Relaxed structures: TiNbRu4Al2

Biaxial strain was applied to TiNbRu4Al2 in the (0001) plane. Positive strain is tensile. Indices refer to the conventional cell of the ordered crystal (R-3m). On the cubic axes of the simpler crystal in which Ti and Nb aren't told apart, (0001) is of the type {111}. The atoms and the rest of the lattice relaxed, so that the only stress is the imposed one.

TiNbRu4Al2 (R-3m), -1% biaxial strain in the (0001) plane, relaxed in r2SCAN:
{"group": "R-3m", "cell": {"a": 4.273, "c": 21.332}, "sites": [["Al", "6c", 0, 0, 0.2481], ["Nb", "3a", 0, 0, 0], ["Ru", "6c", 0, 0, 0.125], ["Ru", "6c", 0, 0, 0.3754], ["Ti", "3b", 0, 0, 0.5]]}

TiNbRu4Al2 (R-3m), -1% biaxial strain in the (0001) plane, relaxed in PBE:
{"group": "R-3m", "cell": {"a": 4.297, "c": 21.448}, "sites": [["Al", "6c", 0, 0, 0.2482], ["Nb", "3a", 0, 0, 0], ["Ru", "6c", 0, 0, 0.125], ["Ru", "6c", 0, 0, 0.3754], ["Ti", "3b", 0, 0, 0.5]]}

TiNbRu4Al2 (R-3m), -0.5% biaxial strain in the (0001) plane, relaxed in r2SCAN:
{"group": "R-3m", "cell": {"a": 4.294, "c": 21.236}, "sites": [["Al", "6c", 0, 0, 0.2482], ["Nb", "3a", 0, 0, 0], ["Ru", "6c", 0, 0, 0.1251], ["Ru", "6c", 0, 0, 0.3753], ["Ti", "3b", 0, 0, 0.5]]}

TiNbRu4Al2 (R-3m), -0.5% biaxial strain in the (0001) plane, relaxed in PBE:
{"group": "R-3m", "cell": {"a": 4.318, "c": 21.353}, "sites": [["Al", "6c", 0, 0, 0.2483], ["Nb", "3a", 0, 0, 0], ["Ru", "6c", 0, 0, 0.1251], ["Ru", "6c", 0, 0, 0.3753], ["Ti", "3b", 0, 0, 0.5]]}

TiNbRu4Al2 (R-3m), +0.5% biaxial strain in the (0001) plane, relaxed in r2SCAN:
{"group": "R-3m", "cell": {"a": 4.338, "c": 21.054}, "sites": [["Al", "6c", 0, 0, 0.2485], ["Nb", "3a", 0, 0, 0], ["Ru", "6c", 0, 0, 0.1252], ["Ru", "6c", 0, 0, 0.3752], ["Ti", "3b", 0, 0, 0.5]]}

TiNbRu4Al2 (R-3m), +0.5% biaxial strain in the (0001) plane, relaxed in PBE:
{"group": "R-3m", "cell": {"a": 4.362, "c": 21.17}, "sites": [["Al", "6c", 0, 0, 0.2486], ["Nb", "3a", 0, 0, 0], ["Ru", "6c", 0, 0, 0.1251], ["Ru", "6c", 0, 0, 0.3752], ["Ti", "3b", 0, 0, 0.5]]}

TiNbRu4Al2 (R-3m), +1% biaxial strain in the (0001) plane, relaxed in r2SCAN:
{"group": "R-3m", "cell": {"a": 4.359, "c": 20.966}, "sites": [["Al", "6c", 0, 0, 0.2486], ["Nb", "3a", 0, 0, 0], ["Ru", "6c", 0, 0, 0.1252], ["Ru", "6c", 0, 0, 0.3751], ["Ti", "3b", 0, 0, 0.5]]}

TiNbRu4Al2 (R-3m), +1% biaxial strain in the (0001) plane, relaxed in PBE:
{"group": "R-3m", "cell": {"a": 4.384, "c": 21.083}, "sites": [["Al", "6c", 0, 0, 0.2487], ["Nb", "3a", 0, 0, 0], ["Ru", "6c", 0, 0, 0.1252], ["Ru", "6c", 0, 0, 0.3751], ["Ti", "3b", 0, 0, 0.5]]}

TiNbRu4Al2 (R-3m), +1% biaxial strain in the (0001) plane, other dimensions held, relaxed in r2SCAN:
{"group": "R-3m", "cell": {"a": 4.359, "c": 21.144}, "sites": [["Al", "6c", 0, 0, 0.2485], ["Nb", "3a", 0, 0, 0], ["Ru", "6c", 0, 0, 0.1251], ["Ru", "6c", 0, 0, 0.3751], ["Ti", "3b", 0, 0, 0.5]]}

TiNbRu4Al2 (R-3m), +1% biaxial strain in the (0001) plane, other dimensions held, relaxed in PBE:
{"group": "R-3m", "cell": {"a": 4.384, "c": 21.26}, "sites": [["Al", "6c", 0, 0, 0.2486], ["Nb", "3a", 0, 0, 0], ["Ru", "6c", 0, 0, 0.1251], ["Ru", "6c", 0, 0, 0.3751], ["Ti", "3b", 0, 0, 0.5]]}
